Relaxed structures: YBiO4

In YBiO4, every Y atom was replaced by Sc, Cr or In. Each began in the structure of YBiO4, and the atoms and the lattice relaxed within its symmetry.

YBiO4 (C2/c), relaxed in r2SCAN+rVV10:
{"group": "C2/c", "cell": {"a": 7.204, "b": 11.058, "c": 5.226, "beta": 131.21}, "sites": [["Bi", "4e", 0, 0.3956, 0.25], ["O", "8f", 0.1772, 0.2811, 0.1715], ["O", "8f", 0.2468, 0.4725, 0.7339], ["Y", "4e", 0, 0.1345, 0.75]]}

ScBiO4 (C2/c), relaxed in PBEsol:
{"group": "C2/c", "cell": {"a": 7.029, "b": 10.754, "c": 5.094, "beta": 132.47}, "sites": [["Bi", "4e", 0, 0.3925, 0.25], ["O", "8f", 0.1985, 0.279, 0.183], ["O", "8f", 0.2448, 0.0301, 0.2348], ["Sc", "4e", 0, 0.1376, 0.75]]}

ScBiO4 (C2/c), relaxed in r2SCAN+rVV10:
{"group": "C2/c", "cell": {"a": 7.021, "b": 10.765, "c": 5.087, "beta": 132.44}, "sites": [["Bi", "4e", 0, 0.3937, 0.25], ["O", "8f", 0.1952, 0.2805, 0.181], ["O", "8f", 0.2469, 0.0312, 0.2356], ["Sc", "4e", 0, 0.1385, 0.75]]}

CrBiO4 (started in C2/c), spin-polarized, relaxed in PBEsol (doubtful: it relaxed to a cell whose proportions differ from the given one's by over 8%):
{"group": "I4_1/a", "origin": 2, "cell": {"a": 5.073, "c": 11.647}, "sites": [["Bi", "4b", 0, 0.25, 0.625], ["Cr", "4a", 0, 0.25, 0.125], ["O", "16f", 0.1365, 0.0012, 0.7982]]}

CrBiO4 (C2/c), spin-polarized, relaxed in r2SCAN+rVV10:
{"group": "C2/c", "cell": {"a": 7.171, "b": 11.629, "c": 5.069, "beta": 134.95}, "sites": [["Bi", "4e", 0, 0.3748, 0.25], ["Cr", "4e", 0, 0.125, 0.75], ["O", "8f", 0.1372, 0.2016, 0.6349], ["O", "8f", 0.2482, 0.4514, 0.861]]}

InBiO4 (C2/c), relaxed in PBEsol:
{"group": "C2/c", "cell": {"a": 7.274, "b": 11.112, "c": 5.168, "beta": 133.65}, "sites": [["Bi", "4e", 0, 0.3972, 0.25], ["In", "4e", 0, 0.1484, 0.75], ["O", "8f", 0.1985, 0.2833, 0.1988], ["O", "8f", 0.2408, 0.4642, 0.7848]]}

InBiO4 (C2/c), relaxed in r2SCAN+rVV10:
{"group": "C2/c", "cell": {"a": 7.228, "b": 11.087, "c": 5.142, "beta": 133.47}, "sites": [["Bi", "4e", 0, 0.398, 0.25], ["In", "4e", 0, 0.1483, 0.75], ["O", "8f", 0.1952, 0.2847, 0.1946], ["O", "8f", 0.2403, 0.4637, 0.7833]]}

InBiO4 (C2/c), relaxed in HSE06:
{"group": "C2/c", "cell": {"a": 7.205, "b": 11.208, "c": 5.114, "beta": 133.34}, "sites": [["Bi", "4e", 0, 0.4014, 0.25], ["In", "4e", 0, 0.1521, 0.75], ["O", "8f", 0.1914, 0.289, 0.192], ["O", "8f", 0.2374, 0.4608, 0.783]]}

ScBiO4 (C2/c), held on the lattice of YBiO4, relaxed in r2SCAN:
{"group": "C2/c", "cell": {"a": 7.216, "b": 11.111, "c": 5.237, "beta": 131.07}, "sites": [["Bi", "4e", 0, 0.4045, 0.25], ["O", "8f", 0.1806, 0.2864, 0.166], ["O", "8f", 0.2411, 0.4614, 0.7744], ["Sc", "4e", 0, 0.1545, 0.75]]}

ScBiO4 (C2/c), held on the lattice of YBiO4, relaxed in PBEsol:
{"group": "C2/c", "cell": {"a": 7.192, "b": 11.044, "c": 5.229, "beta": 131.05}, "sites": [["Bi", "4e", 0, 0.4031, 0.25], ["O", "8f", 0.1828, 0.2841, 0.1664], ["O", "8f", 0.2445, 0.4629, 0.7757], ["Sc", "4e", 0, 0.1526, 0.75]]}

ScBiO4 (C2/c), held on the lattice of YBiO4, relaxed in r2SCAN+rVV10:
{"group": "C2/c", "cell": {"a": 7.205, "b": 11.059, "c": 5.226, "beta": 131.22}, "sites": [["Bi", "4e", 0, 0.4033, 0.25], ["O", "8f", 0.1819, 0.2856, 0.1675], ["O", "8f", 0.2424, 0.4622, 0.7746], ["Sc", "4e", 0, 0.1524, 0.75]]}

ScBiO4 (C2/c), held on the lattice of YBiO4, relaxed in HSE06:
{"group": "C2/c", "cell": {"a": 7.219, "b": 11.114, "c": 5.213, "beta": 131.43}, "sites": [["Bi", "4e", 0, 0.4062, 0.25], ["O", "8f", 0.179, 0.289, 0.1668], ["O", "8f", 0.237, 0.4596, 0.7738], ["Sc", "4e", 0, 0.1583, 0.75]]}
